Relaxed structures: Ni3N

In Ni3N, one Ni atom in 18 was replaced by Mg, Al or Sn. All runs used one cell of 24 atoms, in which the atoms and the lattice relaxed.

Mg substituting for Ni in Ni3N (P6322), 1 in 18, relaxed in r2SCAN:
24
Lattice="4.588 -0.0365 4.2694 -2.2953 3.9704 4.237 -2.2973 -4.047 4.3068" pbc="T T T"
Ni -0.766 -1.358 4.272
Ni 1.524 -0.018 4.277
Ni -0.751 1.292 4.282
N -2.302 -1.377 5.35
N 2.266 -1.37 5.341
N 0.104 2.538 5.391
Ni 0.744 -1.41 6.404
Ni -1.538 -0.053 6.404
Ni 3.107 -0.072 6.396
Ni 0.773 1.202 6.418
Ni -1.453 2.657 6.42
Ni -1.562 -2.697 6.458
N -2.254 1.359 7.388
N -0.02 -2.73 7.493
N 2.318 1.235 7.477
Mg -3.23 -0.076 8.541
Ni 1.525 -0.09 8.537
Ni -0.771 1.246 8.516
Ni 1.487 2.553 8.488
Ni 1.483 -2.717 8.582
Ni -0.751 -1.37 8.56
Ni 0.783 1.264 10.613
Ni 0.731 -1.459 10.685
Ni -1.51 -0.077 10.684

Mg substituting for Ni in Ni3N (P6322), 1 in 18, relaxed in PBEsol:
24
Lattice="4.5628 -0.0417 4.2667 -2.2825 3.9422 4.2291 -2.2845 -4.0291 4.3088" pbc="T T T"
Ni -0.763 -1.349 4.269
Ni 1.515 -0.024 4.273
Ni -0.742 1.268 4.284
N -2.29 -1.377 5.348
N 2.252 -1.368 5.339
N 0.106 2.513 5.386
Ni 0.735 -1.408 6.401
Ni -1.527 -0.058 6.399
Ni 3.088 -0.08 6.394
Ni 0.777 1.186 6.417
Ni -1.444 2.638 6.406
Ni -1.56 -2.69 6.459
N -2.242 1.347 7.378
N -0.021 -2.727 7.486
N 2.31 1.222 7.478
Mg -3.209 -0.086 8.534
Ni 1.516 -0.1 8.534
Ni -0.768 1.23 8.505
Ni 1.479 2.532 8.484
Ni 1.473 -2.716 8.577
Ni -0.748 -1.375 8.554
Ni 0.775 1.245 10.606
Ni 0.723 -1.464 10.675
Ni -1.493 -0.094 10.677

Al substituting for Ni in Ni3N (P6322), 1 in 18, relaxed in r2SCAN:
24
Lattice="4.5938 0.0096 4.2476 -2.2981 3.9976 4.2578 -2.2962 -3.9751 4.2378" pbc="T T T"
Ni -0.763 1.355 4.223
Ni -0.762 -1.322 4.261
Ni 1.52 0.028 4.256
N -2.303 -1.293 5.311
N 2.295 -1.306 5.302
N 0.055 2.653 5.322
Ni -1.522 -2.673 6.323
Ni 0.771 -1.304 6.368
Ni -1.534 0 6.377
Ni 3.093 -0.003 6.376
Ni 0.764 1.318 6.378
Ni -1.492 2.682 6.413
N 0 -2.626 7.43
N 2.294 1.305 7.425
N -2.266 1.352 7.439
Ni 1.535 -2.634 8.514
Ni -0.737 -1.288 8.482
Al -3.265 0.022 8.502
Ni 1.508 0.01 8.487
Ni -0.738 1.344 8.51
Ni 1.543 2.673 8.478
Ni -1.547 0.063 10.607
Ni 0.782 1.346 10.588
Ni 0.763 -1.268 10.66

Al substituting for Ni in Ni3N (P6322), 1 in 18, relaxed in PBEsol:
24
Lattice="4.5658 -0.0005 4.2452 -2.284 3.9675 4.246 -2.2823 -3.9656 4.2451" pbc="T T T"
Ni -0.752 1.323 4.225
Ni -0.757 -1.312 4.258
Ni 1.514 0.017 4.25
N -2.29 -1.303 5.311
N 2.277 -1.312 5.301
N 0.057 2.614 5.322
Ni -1.517 -2.67 6.33
Ni 0.762 -1.314 6.366
Ni -1.525 -0.013 6.378
Ni 3.073 -0.017 6.37
Ni 0.762 1.289 6.376
Ni -1.484 2.661 6.397
N -0.001 -2.632 7.429
N -2.255 1.344 7.423
N 2.284 1.285 7.425
Ni 1.522 -2.644 8.513
Ni -0.737 -1.3 8.482
Al -3.236 0.001 8.495
Ni 1.502 -0.009 8.487
Ni -0.739 1.312 8.498
Ni 1.53 2.641 8.47
Ni -1.527 0.032 10.601
Ni 0.773 1.319 10.581
Ni 0.756 -1.293 10.653

Sn substituting for Ni in Ni3N (P6322), 1 in 18, relaxed in r2SCAN:
24
Lattice="4.6009 -0.0859 4.2518 -2.3083 4.0594 4.1814 -2.2999 -4.2163 4.3299" pbc="T T T"
Ni -0.774 -1.397 4.261
Ni 1.589 -0.037 4.256
Ni -0.735 1.296 4.282
N 2.252 -1.445 5.313
N -2.316 -1.416 5.356
N 0.236 2.405 5.453
Ni -1.539 -2.817 6.387
Ni 0.749 -1.547 6.388
Ni 3.128 -0.151 6.362
Ni -1.613 -0.108 6.45
Ni 0.767 1.013 6.436
Ni -1.402 2.762 6.362
N -2.22 1.467 7.281
N -0.019 -2.882 7.465
N 2.331 1.108 7.462
Ni 1.461 2.475 8.408
Ni -0.761 -1.518 8.531
Sn -3.396 -0.152 8.475
Ni 1.525 -0.185 8.544
Ni -0.798 1.231 8.464
Ni 1.473 -2.813 8.563
Ni 0.788 1.287 10.539
Ni -1.576 -0.165 10.554
Ni 0.752 -1.686 10.71

Sn substituting for Ni in Ni3N (P6322), 1 in 18, relaxed in PBEsol:
24
Lattice="4.5673 -0.0912 4.2627 -2.2873 4.0094 4.1816 -2.2839 -4.1855 4.3479" pbc="T T T"
Ni -0.775 -1.392 4.275
Ni 1.564 -0.04 4.265
Ni -0.716 1.248 4.296
N 2.225 -1.436 5.326
N -2.308 -1.427 5.371
N 0.232 2.384 5.457
Ni -1.537 -2.81 6.417
Ni 0.73 -1.537 6.408
Ni 3.104 -0.168 6.384
Ni -1.581 -0.115 6.439
Ni -1.387 2.721 6.363
Ni 0.783 1.016 6.459
N -2.22 1.439 7.277
N -0.018 -2.875 7.487
N 2.326 1.088 7.493
Ni 1.46 2.455 8.437
Ni -0.759 -1.515 8.544
Sn -3.325 -0.179 8.493
Ni -0.807 1.205 8.472
Ni 1.468 -2.828 8.582
Ni 1.514 -0.203 8.564
Ni -1.517 -0.193 10.609
Ni 0.764 1.246 10.553
Ni 0.726 -1.692 10.723
